Relaxed structures: Li2FeBr4

In Li2FeBr4, one Fe atom in 4 was replaced by Cr or Ga. All runs used one cell of 28 atoms, in which the atoms and the lattice relaxed.

Li2FeBr4 (Cmmm), spin-polarized, relaxed in HSE06:
{"group": "Cmmm", "cell": {"a": 7.784, "b": 11.069, "c": 3.831}, "sites": [["Br", "4g", 0.2336, 0.5, 0], ["Br", "4j", 0, 0.2601, 0.5], ["Fe", "2c", 0, 0.5, 0.5], ["Li", "4e", 0.25, 0.25, 0]]}

Li2FeBr4 (Cmmm), spin-polarized, relaxed in HISS:
{"group": "Cmmm", "cell": {"a": 7.732, "b": 11.08, "c": 3.81}, "sites": [["Br", "4g", 0.2355, 0.5, 0], ["Br", "4j", 0, 0.2595, 0.5], ["Fe", "2c", 0, 0.5, 0.5], ["Li", "4e", 0.25, 0.25, 0]]}

Cr substituting for Fe in Li2FeBr4 (Cmmm), 1 in 4, spin-polarized, relaxed in HSE06:
{"group": "Immm", "cell": {"a": 7.743, "b": 11.289, "c": 15.156}, "sites": [["Br", "4g", 0, 0.2644, 0], ["Br", "4h", 0, 0.2461, 0.5], ["Br", "8l", 0, 0.2632, 0.2495], ["Br", "8m", 0.2327, 0.5, 0.3777], ["Br", "8m", 0.2366, 0.5, 0.1262], ["Cr", "2b", 0, 0.5, 0.5], ["Fe", "2d", 0, 0.5, 0], ["Fe", "4j", 0, 0.5, 0.2502], ["Li", "16o", 0.2453, 0.2452, 0.3764]]}

Cr substituting for Fe in Li2FeBr4 (Cmmm), 1 in 4, spin-polarized, relaxed in PBEsol:
{"group": "Immm", "cell": {"a": 7.664, "b": 10.872, "c": 14.84}, "sites": [["Br", "4g", 0, 0.2614, 0], ["Br", "4h", 0, 0.2561, 0.5], ["Br", "8l", 0, 0.2597, 0.2484], ["Br", "8m", 0.2291, 0.5, 0.3778], ["Br", "8m", 0.2416, 0.5, 0.1247], ["Cr", "2b", 0, 0.5, 0.5], ["Fe", "2d", 0, 0.5, 0], ["Fe", "4j", 0, 0.5, 0.2408], ["Li", "16o", 0.2492, 0.2479, 0.3748]]}

Cr substituting for Fe in Li2FeBr4 (Cmmm), 1 in 4, spin-polarized, relaxed in r2SCAN:
{"group": "Immm", "cell": {"a": 7.712, "b": 11.214, "c": 15.107}, "sites": [["Br", "4g", 0, 0.2633, 0], ["Br", "4h", 0, 0.245, 0.5], ["Br", "8l", 0, 0.2622, 0.2494], ["Br", "8m", 0.2338, 0.5, 0.3773], ["Br", "8m", 0.2374, 0.5, 0.1261], ["Cr", "2b", 0, 0.5, 0.5], ["Fe", "2d", 0, 0.5, 0], ["Fe", "4j", 0, 0.5, 0.2495], ["Li", "16o", 0.2458, 0.246, 0.3763]]}

Cr substituting for Fe in Li2FeBr4 (Cmmm), 1 in 4, spin-polarized, relaxed in r2SCAN+rVV10:
{"group": "Immm", "cell": {"a": 7.626, "b": 11.055, "c": 15.009}, "sites": [["Br", "4g", 0, 0.2608, 0], ["Br", "4h", 0, 0.2437, 0.5], ["Br", "8l", 0, 0.2598, 0.2494], ["Br", "8m", 0.2371, 0.5, 0.3771], ["Br", "8m", 0.2404, 0.5, 0.126], ["Cr", "2b", 0, 0.5, 0.5], ["Fe", "2d", 0, 0.5, 0], ["Fe", "4j", 0, 0.5, 0.2491], ["Li", "16o", 0.2465, 0.247, 0.3762]]}

Cr substituting for Fe in Li2FeBr4 (Cmmm), 1 in 4, spin-polarized, relaxed in HISS:
{"group": "Immm", "cell": {"a": 7.709, "b": 11.218, "c": 15.146}, "sites": [["Br", "4g", 0, 0.2633, 0], ["Br", "4h", 0, 0.2455, 0.5], ["Br", "8l", 0, 0.2622, 0.2496], ["Br", "8m", 0.2341, 0.5, 0.3774], ["Br", "8m", 0.2374, 0.5, 0.1261], ["Cr", "2b", 0, 0.5, 0.5], ["Fe", "2d", 0, 0.5, 0], ["Fe", "4j", 0, 0.5, 0.2501], ["Li", "16o", 0.2458, 0.2456, 0.3762]]}

Ga substituting for Fe in Li2FeBr4 (Cmmm), 1 in 4, spin-polarized, relaxed in HSE06:
{"group": "Immm", "cell": {"a": 7.835, "b": 10.99, "c": 15.461}, "sites": [["Br", "4g", 0, 0.2575, 0], ["Br", "4h", 0, 0.2503, 0.5], ["Br", "8l", 0, 0.2622, 0.2496], ["Br", "8m", 0.233, 0.5, 0.1231], ["Br", "8m", 0.2386, 0.5, 0.3698], ["Fe", "2d", 0, 0.5, 0], ["Fe", "4j", 0, 0.5, 0.2482], ["Ga", "2b", 0, 0.5, 0.5], ["Li", "16o", 0.2485, 0.2501, 0.1236]]}

Ga substituting for Fe in Li2FeBr4 (Cmmm), 1 in 4, spin-polarized, relaxed in PBEsol:
{"group": "Immm", "cell": {"a": 7.653, "b": 10.839, "c": 15.027}, "sites": [["Br", "4g", 0, 0.258, 0], ["Br", "4h", 0, 0.256, 0.5], ["Br", "8l", 0, 0.2583, 0.2494], ["Br", "8m", 0.2299, 0.5, 0.3732], ["Br", "8m", 0.238, 0.5, 0.1237], ["Fe", "2d", 0, 0.5, 0], ["Fe", "4j", 0, 0.5, 0.2457], ["Ga", "2b", 0, 0.5, 0.5], ["Li", "16o", 0.2472, 0.2549, 0.1262]]}

Ga substituting for Fe in Li2FeBr4 (Cmmm), 1 in 4, spin-polarized, relaxed in r2SCAN+rVV10:
{"group": "Immm", "cell": {"a": 7.686, "b": 10.836, "c": 15.318}, "sites": [["Br", "4g", 0, 0.2545, 0], ["Br", "4h", 0, 0.2452, 0.5], ["Br", "8l", 0, 0.2604, 0.2494], ["Br", "8m", 0.2377, 0.5, 0.123], ["Br", "8m", 0.2424, 0.5, 0.368], ["Fe", "2d", 0, 0.5, 0], ["Fe", "4j", 0, 0.5, 0.2477], ["Ga", "2b", 0, 0.5, 0.5], ["Li", "16o", 0.2497, 0.25, 0.1232]]}
